Relaxed structures: C10H6O6

Hydrostatic pressure was applied to C10H6O6. The atoms and the lattice relaxed at each pressure.

C10H6O6 (C2/c), relaxed in rVV10:
{"group": "C2/c", "cell": {"a": 13.016, "b": 6.718, "c": 9.998, "beta": 96.32}, "sites": [["C", "8f", 0.0459, 0.4291, 0.7158], ["C", "8f", 0.0541, 0.2376, 0.0888], ["C", "8f", 0.0928, 0.4307, 0.1405], ["C", "8f", 0.1869, 0.4815, 0.6065], ["C", "8f", 0.1908, 0.295, 0.6597], ["H", "8f", 0.0644, 0.0644, 0.4412], ["H", "8f", 0.2426, 0.4484, 0.0484], ["H", "8f", 0.2449, 0.1728, 0.6593], ["O", "8f", 0.0428, 0.1937, 0.3924], ["O", "8f", 0.1054, 0.2593, 0.7264], ["O", "8f", 0.1094, 0.1269, 0.0263]]}

C10H6O6 (C2/c), relaxed in HSE06+D3(BJ):
{"group": "C2/c", "cell": {"a": 13.12, "b": 6.678, "c": 10.304, "beta": 94.85}, "sites": [["C", "8f", 0.0458, 0.4398, 0.7163], ["C", "8f", 0.0522, 0.2325, 0.0874], ["C", "8f", 0.091, 0.4236, 0.1397], ["C", "8f", 0.1842, 0.4876, 0.6064], ["C", "8f", 0.1882, 0.3049, 0.6625], ["H", "8f", 0.0634, 0.0626, 0.4394], ["H", "8f", 0.2392, 0.446, 0.0476], ["H", "8f", 0.2422, 0.1836, 0.6645], ["O", "8f", 0.0417, 0.1884, 0.3913], ["O", "8f", 0.1047, 0.2742, 0.7288], ["O", "8f", 0.1056, 0.1261, 0.0236]]}

C10H6O6 (C2/c), at 1.5 GPa, relaxed in r2SCAN+D3(BJ):
{"group": "C2/c", "cell": {"a": 12.519, "b": 6.482, "c": 9.894, "beta": 98.08}, "sites": [["C", "8f", 0.0466, 0.4116, 0.7159], ["C", "8f", 0.0532, 0.243, 0.0897], ["C", "8f", 0.0934, 0.4424, 0.1415], ["C", "8f", 0.1895, 0.4674, 0.6064], ["C", "8f", 0.1942, 0.2743, 0.6581], ["H", "8f", 0.0657, 0.0584, 0.4388], ["H", "8f", 0.2456, 0.4583, 0.0491], ["H", "8f", 0.2494, 0.1483, 0.6563], ["O", "8f", 0.044, 0.1917, 0.3888], ["O", "8f", 0.1074, 0.2371, 0.7241], ["O", "8f", 0.1089, 0.1349, 0.0239]]}

C10H6O6 (C2/c), at 1.5 GPa, relaxed in rVV10:
{"group": "C2/c", "cell": {"a": 12.6, "b": 6.489, "c": 9.928, "beta": 97.61}, "sites": [["C", "8f", 0.0469, 0.4076, 0.7161], ["C", "8f", 0.0541, 0.2463, 0.0892], ["C", "8f", 0.094, 0.4463, 0.1411], ["C", "8f", 0.1905, 0.4638, 0.6064], ["C", "8f", 0.1957, 0.2703, 0.6589], ["H", "8f", 0.0657, 0.0602, 0.4381], ["H", "8f", 0.2467, 0.4611, 0.0487], ["H", "8f", 0.2485, 0.3556, 0.3424], ["O", "8f", 0.0439, 0.1952, 0.3888], ["O", "8f", 0.1084, 0.2318, 0.7258], ["O", "8f", 0.1102, 0.1364, 0.0232]]}

C10H6O6 (C2/c), at 1.5 GPa, relaxed in HSE06+D3(BJ):
{"group": "C2/c", "cell": {"a": 12.642, "b": 6.48, "c": 10.019, "beta": 96.7}, "sites": [["C", "8f", 0.0469, 0.4168, 0.7161], ["C", "8f", 0.0527, 0.2412, 0.0885], ["C", "8f", 0.0928, 0.4396, 0.1403], ["C", "8f", 0.1887, 0.4704, 0.6059], ["C", "8f", 0.1936, 0.2801, 0.6605], ["H", "8f", 0.0653, 0.0603, 0.4381], ["H", "8f", 0.2447, 0.4574, 0.0476], ["H", "8f", 0.2495, 0.1554, 0.6608], ["O", "8f", 0.0433, 0.1919, 0.3892], ["O", "8f", 0.1077, 0.1332, 0.0231], ["O", "8f", 0.1079, 0.2455, 0.7269]]}

C10H6O6 (C2/c), at 3 GPa, relaxed in r2SCAN+D3(BJ):
{"group": "C2/c", "cell": {"a": 12.265, "b": 6.389, "c": 9.764, "beta": 99.11}, "sites": [["C", "8f", 0.0472, 0.4012, 0.716], ["C", "8f", 0.0534, 0.2471, 0.09], ["C", "8f", 0.0943, 0.4498, 0.1419], ["C", "8f", 0.192, 0.4597, 0.6064], ["C", "8f", 0.1973, 0.2633, 0.6577], ["H", "8f", 0.0667, 0.0561, 0.4384], ["H", "8f", 0.2464, 0.3642, 0.3451], ["H", "8f", 0.2484, 0.4632, 0.0493], ["O", "8f", 0.0448, 0.1925, 0.388], ["O", "8f", 0.1093, 0.2242, 0.7238], ["O", "8f", 0.1101, 0.139, 0.023]]}

C10H6O6 (C2/c), at 3 GPa, relaxed in rVV10:
{"group": "C2/c", "cell": {"a": 12.354, "b": 6.395, "c": 9.814, "beta": 98.59}, "sites": [["C", "8f", 0.0475, 0.3976, 0.7162], ["C", "8f", 0.0541, 0.2501, 0.0895], ["C", "8f", 0.0948, 0.4532, 0.1415], ["C", "8f", 0.1927, 0.4565, 0.6062], ["C", "8f", 0.1985, 0.2596, 0.6582], ["H", "8f", 0.0667, 0.0576, 0.4375], ["H", "8f", 0.2447, 0.3677, 0.3441], ["H", "8f", 0.2491, 0.4655, 0.0488], ["O", "8f", 0.0448, 0.1956, 0.3877], ["O", "8f", 0.1101, 0.2192, 0.7252], ["O", "8f", 0.111, 0.1405, 0.0221]]}

C10H6O6 (C2/c), at 3 GPa, relaxed in HSE06+D3(BJ):
{"group": "C2/c", "cell": {"a": 12.354, "b": 6.389, "c": 9.845, "beta": 98.0}, "sites": [["C", "8f", 0.0476, 0.4054, 0.7162], ["C", "8f", 0.0529, 0.2456, 0.0889], ["C", "8f", 0.0937, 0.4476, 0.1407], ["C", "8f", 0.1913, 0.4622, 0.6058], ["C", "8f", 0.197, 0.2683, 0.6597], ["H", "8f", 0.0665, 0.058, 0.4377], ["H", "8f", 0.246, 0.3579, 0.3409], ["H", "8f", 0.2476, 0.4624, 0.0476], ["O", "8f", 0.0443, 0.1928, 0.3883], ["O", "8f", 0.1089, 0.1376, 0.0225], ["O", "8f", 0.1099, 0.2316, 0.7262]]}

C10H6O6 (C2/c), at 4.5 GPa, relaxed in r2SCAN+D3(BJ):
{"group": "C2/c", "cell": {"a": 12.105, "b": 6.334, "c": 9.632, "beta": 99.78}, "sites": [["C", "8f", 0.0476, 0.3949, 0.716], ["C", "8f", 0.0534, 0.2492, 0.0901], ["C", "8f", 0.0949, 0.4538, 0.142], ["C", "8f", 0.1937, 0.4561, 0.6062], ["C", "8f", 0.1994, 0.2575, 0.657], ["H", "8f", 0.0675, 0.0543, 0.4386], ["H", "8f", 0.2437, 0.3706, 0.3466], ["H", "8f", 0.2498, 0.0356, 0.9507], ["O", "8f", 0.0454, 0.1929, 0.3877], ["O", "8f", 0.1105, 0.2165, 0.7232], ["O", "8f", 0.1109, 0.141, 0.0225]]}

C10H6O6 (C2/c), at 4.5 GPa, relaxed in rVV10:
{"group": "C2/c", "cell": {"a": 12.175, "b": 6.334, "c": 9.712, "beta": 99.38}, "sites": [["C", "8f", 0.0479, 0.391, 0.7163], ["C", "8f", 0.0541, 0.2525, 0.0897], ["C", "8f", 0.0953, 0.4577, 0.1417], ["C", "8f", 0.1943, 0.4519, 0.6061], ["C", "8f", 0.2006, 0.2528, 0.6578], ["H", "8f", 0.0674, 0.0553, 0.4374], ["H", "8f", 0.2419, 0.3753, 0.3454], ["H", "8f", 0.2492, 0.0322, 0.9512], ["O", "8f", 0.0453, 0.1955, 0.3872], ["O", "8f", 0.1114, 0.2109, 0.7248], ["O", "8f", 0.1118, 0.1433, 0.0213]]}

C10H6O6 (C2/c), at 4.5 GPa, relaxed in HSE06+D3(BJ):
{"group": "C2/c", "cell": {"a": 12.185, "b": 6.332, "c": 9.678, "beta": 98.79}, "sites": [["C", "8f", 0.048, 0.398, 0.7161], ["C", "8f", 0.053, 0.2479, 0.0893], ["C", "8f", 0.0944, 0.4522, 0.1409], ["C", "8f", 0.1931, 0.4582, 0.6055], ["C", "8f", 0.1992, 0.2617, 0.6588], ["H", "8f", 0.0675, 0.0566, 0.4381], ["H", "8f", 0.2431, 0.3653, 0.3429], ["H", "8f", 0.2496, 0.4636, 0.0476], ["O", "8f", 0.0451, 0.1938, 0.3882], ["O", "8f", 0.1099, 0.1392, 0.0225], ["O", "8f", 0.1111, 0.2227, 0.7253]]}

C10H6O6 (C2/c), at 6 GPa, relaxed in r2SCAN+D3(BJ) (doubtful):
{"group": "C2/c", "cell": {"a": 11.971, "b": 6.294, "c": 9.526, "beta": 100.44}, "sites": [["C", "8f", 0.048, 0.3903, 0.7162], ["C", "8f", 0.0536, 0.2507, 0.0905], ["C", "8f", 0.0954, 0.4568, 0.1423], ["C", "8f", 0.195, 0.4533, 0.6061], ["C", "8f", 0.2011, 0.2531, 0.6566], ["H", "8f", 0.0681, 0.0526, 0.439], ["H", "8f", 0.2416, 0.3756, 0.3479], ["H", "8f", 0.2484, 0.0346, 0.9507], ["O", "8f", 0.0459, 0.1929, 0.3876], ["O", "8f", 0.1115, 0.2108, 0.7229], ["O", "8f", 0.112, 0.1424, 0.0225]]}

C10H6O6 (C2/c), at 6 GPa, relaxed in rVV10:
{"group": "C2/c", "cell": {"a": 12.041, "b": 6.294, "c": 9.609, "beta": 100.04}, "sites": [["C", "8f", 0.0482, 0.3865, 0.7164], ["C", "8f", 0.0541, 0.2538, 0.0899], ["C", "8f", 0.0957, 0.4605, 0.142], ["C", "8f", 0.1955, 0.4495, 0.606], ["C", "8f", 0.2022, 0.2487, 0.6572], ["H", "8f", 0.0681, 0.0534, 0.4377], ["H", "8f", 0.2399, 0.38, 0.3469], ["H", "8f", 0.248, 0.0317, 0.9512], ["O", "8f", 0.0459, 0.1953, 0.387], ["O", "8f", 0.1124, 0.2054, 0.7243], ["O", "8f", 0.1125, 0.1447, 0.0211]]}

C10H6O6 (C2/c), at 6 GPa, relaxed in HSE06+D3(BJ):
{"group": "C2/c", "cell": {"a": 12.039, "b": 6.287, "c": 9.559, "beta": 99.5}, "sites": [["C", "8f", 0.0483, 0.3925, 0.7161], ["C", "8f", 0.053, 0.2497, 0.0896], ["C", "8f", 0.0948, 0.4557, 0.1411], ["C", "8f", 0.1945, 0.455, 0.6054], ["C", "8f", 0.2011, 0.2566, 0.6582], ["H", "8f", 0.0682, 0.0551, 0.4384], ["H", "8f", 0.2406, 0.3709, 0.3442], ["H", "8f", 0.2489, 0.0353, 0.9524], ["O", "8f", 0.0457, 0.194, 0.3879], ["O", "8f", 0.1108, 0.1408, 0.0225], ["O", "8f", 0.1123, 0.2161, 0.7248]]}
